TaVCo10Cu4 (Cmmm)

This crystal was built from VNi5Cu2 (I4/mmm) by replacing Ni by Co, then replacing 50% of the V by Ta in an ordered pattern.

How was it computed?
VASP relaxed the cell in r2SCAN, with PBE PAW potentials (V_sv, Co, Cu, Ta_pv), a 500 eV cutoff, Gaussian smearing of 0.1 eV. A copy was also relaxed with the machine-learned potential PET-OMat-S.

Computing times, on virtual CPUs of a shared AMD EPYC server
Method | k-points | One run
r2SCAN (VASP) | 6×6×6 | not given
r2SCAN (GPAW) | 6×6×6 | 68 min on 8 CPUs
PET-OMat-S | n/a | under 1 s on 1 CPU
PBEsol+DMFT (w2dynamics) | 8×8×8 | not given
One run is the wall time to compute the 16-atom cell from scratch, at fixed geometry with those k-points, plus any analysis of its bands, orbitals and charges, which differs between methods. DMFT's k-points and times are for primitive cells, which can have fewer atoms, and one run covers its bands and all the iterations of its loop.

r2SCAN tends to overstate a metal's moments. The spins were started parallel, and another order may lie lower.

Where are the atoms?
The crystal is orthorhombic (Cmmm). Its primitive cell in extended XYZ format, in Å:
16
Lattice="-3.5566 3.5566 0 -3.5555 -3.5555 0 1.7783 -1.7783 7.3098" pbc="T T T"
Ta 0 0 0
V -3.556 0.001 0
Co -1.778 -1.778 0
Co -1.778 1.778 0
Co -1.805 0.005 1.84
Co -5.307 -0.004 1.84
Co -0.027 -1.773 5.47
Co -3.529 -1.783 5.47
Co -3.551 1.752 1.84
Co -3.561 -1.751 1.84
Co -1.773 -0.027 5.47
Co -1.783 -3.529 5.47
Cu -3.556 0.001 3.698
Cu 0 0 3.651
Cu -1.778 1.778 3.659
Cu -1.778 -1.778 3.612

What does the calculation predict?
Property | Method and value
Formation energy (eV/atom) | PET-OMat-S gives 0.023
Volume per atom (Å³) | PET-OMat-S gives 11.51
Bulk modulus (GPa) | PET-OMat-S gives 174

Dynamical mean-field theory (PBEsol+DMFT in w2dynamics; U = 7.3 eV and J = 0.88 eV on Co d; U = 4.9 eV and J = 0.64 eV on V d) describes the paramagnet at 600 K. Such results depend on U and J. The paramagnet is a Fermi liquid. It has a mass enhancement of 2.0 and no large unscreened d moment.

What is known of its stability?
At 0 K, PET-OMat-S finds no imaginary vibration in a supercell of 64 atoms. In r2SCAN it is unstable against its elements.